FeRh3Pb5 (Fmmm)

The starting structure is that of Rh4Pb5 (Fmmm), with the Rh on one of its sites replaced by Fe.

Method
VASP relaxed the atoms and the lattice in PBE, with PBE PAW potentials (Fe_pv, Rh_pv, Pb_d), a 520 eV cutoff, Gaussian smearing of 0.1 eV and 5×5×5 k-points along the computed cell's own vectors. The spins are collinear and spin–orbit coupling is left out, so no moment has an orbital part. An atom's moment is the part within a sphere round it, so the atoms' moments needn't add up to the cell's. In a test, such moments on V to Ni lay typically 0.2 to 0.4 μB from measured ordered moments. In a test, a search of spin orders like the one below ended with antiparallel spins for three in four known antiferromagnets, and with parallel ones for seven in eight ferromagnets.

Computing times, on virtual CPUs of a shared Intel Xeon server
Method | k-points | Work | Runs | Total CPU time
PBE (VASP) | 5×5×5 | 1 cell of 18 atoms, relaxed | 4 | 5.1 h
A total includes any relaxation, mostly from another method's geometry, and further runs for band edges, spin states, other properties or references, whose cells and meshes can differ.

The PBE formation energy is against the pure elements, each relaxed by the same method, and has no fitted corrections. In a test on known compounds, such values lay typically 0.05 eV per atom from measured enthalpies, and over 0.18 in one case of ten.

Structure
The crystal is orthorhombic, Fmmm (No. 69), with a = 5.722 Å, b = 10.025 Å, c = 27.291 Å. These and the sites are of the conventional cell, and the computed one has 18 atoms.

Element | Site | Position | Spin moment in PBE (μB)
Fe | 8f | 1/4, 1/4, 1/4 | 2.43
Rh | 8i | 0, 0, 0.0840 | −0.01
Rh | 16j | 1/4, 1/4, 0.0807 | −0.03
Pb | 8h | 0, 0.1626, 0 | −0.01
Pb | 16m | 0, 0.1683, 0.1654 | −0.03
Pb | 8i | 0, 0, 0.4124 | −0.02
Pb | 8i | 0, 0, 0.2839 | −0.05

Results
Net spin moment of the 18-atom cell: PBE gives 4.13 μB
Formation energy: PBE gives 0.071 eV/atom
Volume: PBE gives 21.74 Å³ per atom

In PBE the state given has parallel spins, and no gap or one of under 0.1 eV. Its spins started with sizes of 3 μB on Fe. The crystal was first relaxed from a start with parallel spins, and one other pattern of signs was then tried at that geometry. The first state is the one given. The other had antiparallel spins that cancel, and lay 68 meV per atom of Fe above it. An order that wasn't tried may lie lower. The relaxation kept the symmetry of the atoms and their starting spins. Any distortions of under 0.02 Å were then averaged out.

As the formation energy is positive, the crystal is unstable against its elements in this method.